Trigonal In3Ga2P3Bi2 from first principles

This crystal was built from In3Ga2P3Sb2 (R3m; itself made from InP by substitution) by replacing Sb by Bi.

Method
We optimised the atoms and lattice with plane-wave PBEsol in our DFT code, keeping the symmetry. For comparison we relaxed it with the hybrid HSE06 (our DFT code) and the machine-learned potential MACE-MPA-0.

Computing times, on virtual CPUs of a shared AMD EPYC server
Method | k-points | One run
PBEsol (our DFT code) | 9×9×9 | 2.4 min on 1 CPU
r2SCAN (our DFT code) | 9×9×9 | 2.3 min on 1 CPU
HLE17 (VASP) | 9×9×9 | not given
HSE06 (our DFT code) | 9×9×9 | 1.9 min on 16 CPUs
MACE-MPA-0 | n/a | under 1 s on 1 CPU
One run is the wall time to compute the 10-atom cell from scratch, at fixed geometry with those k-points, plus any analysis of its bands, orbitals and charges, which differs between methods.

An atom moved by 0.8 Å as the cell relaxed, so its bonds may not be those that it was built with. The cell's proportions changed by 27% as it relaxed. A machine-learned potential finds that this structure, once disturbed, distorts and gains at least 45 meV per atom. The formation energy's elemental references include orthorhombic P. HSE06 tends to make a metal's bands too wide and its moments too large, so a GGA is often nearer to measurement. The density of states is a broadened average over interpolated bands, and can be 20% or more from the value at the Fermi level itself.

Structure
The crystal is trigonal (R3m). Its primitive cell in extended XYZ format, in Å:
10
Lattice="3.379 0 1.9508 0 0 3.9017 -1.1263 -20.51 -1.9508" pbc="T T T"
P 2.253 -18.497 3.902
P 2.253 -4.219 3.902
P 1.126 -1.094 1.951
Ga 0 -0.322 0
Ga 1.126 -3.442 1.951
In 1.126 -17.463 1.951
In 0 -12.221 0
In 2.253 -6.74 3.902
Bi 1.126 -14.553 1.951
Bi 0 -8.616 0

Properties
Method | Formation energy (eV/atom) | Volume per atom (Å³) | Density of states at E_F (states/eV per atom) | Highest phonon at Γ (cm⁻¹)
PBEsol | −0.055 | 27.04 | 0.21 | 371
HSE06 | −0.131 | 28.36 | 0.16 | n/a
MACE-MPA-0 | −0.098 | 28.65 | n/a | 358

It has no band gap in PBEsol, and the states at the Fermi level are mainly Bi p and In p. It has none in HSE06 either.

Stability
At 0 K, PBEsol finds no imaginary vibration at the zone centre, though r2SCAN in our DFT code finds almost no stiffness against one strain.